Relaxed structures: NaVO3

Films of NaVO3 with (001) faces were cut to different thicknesses. Each has the bulk's composition, and bare surfaces. Indices refer to the conventional cell of the ordered crystal (C2/c). The in-plane lattice was held at the bulk's, and all atoms relaxed.

NaVO3 (C2/c), relaxed in PBEsol (Quantum ESPRESSO):
{"group": "C2/c", "cell": {"a": 10.655, "b": 9.572, "c": 5.895, "beta": 109.73}, "sites": [["Na", "4e", 0, 0.0896, 0.75], ["Na", "4e", 0, 0.2816, 0.25], ["O", "8f", 0.128, 0.099, 0.1685], ["O", "8f", 0.1421, 0.255, 0.6748], ["O", "8f", 0.1486, 0.499, 0.9454], ["V", "8f", 0.2073, 0.4118, 0.7297]]}

The (001) surface of NaVO3 (C2/c), 5.5 Å film, relaxed in PBEsol (Quantum ESPRESSO):
20
Lattice="7.1614 0.0011 0 -0.7655 7.1204 0 0 0 17.943" pbc="T T F"
O 3.438 3.042 5.979
O 0.877 5.473 6.943
O 0.669 0.855 7.106
Na 0.466 3.209 7.052
O 3.498 0.556 7.307
V 3.716 2.375 7.412
V 1.105 6.945 7.607
Na 5.757 0.137 7.695
O 5.308 2.626 7.911
O 2.485 3.033 8.549
O 0.951 6.747 9.394
O 6.054 0.035 10.032
Na 5.605 2.524 10.248
V 2.33 2.835 10.336
V 0.485 0.285 10.531
O 0.703 2.104 10.636
O 3.532 1.805 10.837
Na 2.969 6.572 10.891
O 2.558 4.308 11
O -0.002 6.738 11.964

The (001) surface of NaVO3 (C2/c), 8.3 Å film, relaxed in PBEsol (Quantum ESPRESSO):
30
Lattice="7.1614 0.0011 0 -0.7655 7.1204 0 0 0 20.7173" pbc="T T F"
O 0.194 6.957 6.601
O 1.952 4.599 6.883
O 4.704 5.404 6.978
Na 1.929 1.886 7.23
O 4.105 2.771 7.232
Na 5.309 0.529 7.452
V 3.629 4.332 7.555
V 1.128 6.047 7.593
O 2.336 7.061 8.119
O 0.173 5.557 9.031
O 3.468 4.515 9.356
O 1.56 2.47 9.483
O 6.06 0.314 9.746
V 6.429 6.352 10.337
Na 6.348 2.818 10.359
V 2.692 3.276 10.38
Na 2.989 7.05 10.359
O 3.889 2.264 10.971
O 5.75 5.14 11.235
O 1.183 0.134 11.361
O 1.806 4.091 11.686
O 3.07 6.402 12.598
V 2.19 5.092 13.124
V 0.984 0.275 13.162
Na 4.184 1.54 13.265
O 6.542 0.582 13.485
Na 5.129 5.444 13.487
O 1.935 1.459 13.74
O 0.663 5.757 13.834
O 3.196 4.262 14.117

The (001) surface of NaVO3 (C2/c), 11.1 Å film, relaxed in PBEsol (Quantum ESPRESSO):
40
Lattice="7.1614 0.0011 0 -0.7655 7.1204 0 0 0 23.4917" pbc="T T F"
O 1.841 4.634 6.829
O 0.027 6.989 6.771
O 4.673 5.282 6.877
O 3.923 2.708 7.028
Na 1.749 1.923 7.196
Na 5.466 0.374 7.323
V 3.533 4.262 7.425
V 1.146 6.11 7.606
O 2.424 7.116 7.905
O 3.357 4.361 9.236
O 0.511 5.73 9.237
O 1.25 2.49 9.469
O 6.035 0.064 9.693
Na 3.012 6.743 10.201
V 2.526 3.169 10.273
Na 6.089 2.472 10.444
V 6.417 6.204 10.401
O 3.621 1.995 10.724
O 5.764 4.815 10.996
O 1.937 4.022 11.73
O 0.019 7.088 11.762
O 3.353 6.296 12.495
O 6.261 1.995 12.768
Na 3.793 1.519 13.047
V 2.699 4.907 13.091
V 0.194 0.821 13.218
Na 6.104 4.368 13.29
O 3.847 3.926 13.799
O 1.47 1.499 14.023
O 1.444 5.38 14.255
O 5.759 6.75 14.256
O 6.692 3.995 15.587
V 0.809 5 15.886
V 5.583 6.848 16.066
Na 4.416 3.616 16.168
Na 0.971 2.067 16.296
O 5.959 1.283 16.463
O 4.443 5.829 16.615
O 1.928 4.121 16.721
O 0.114 6.476 16.663
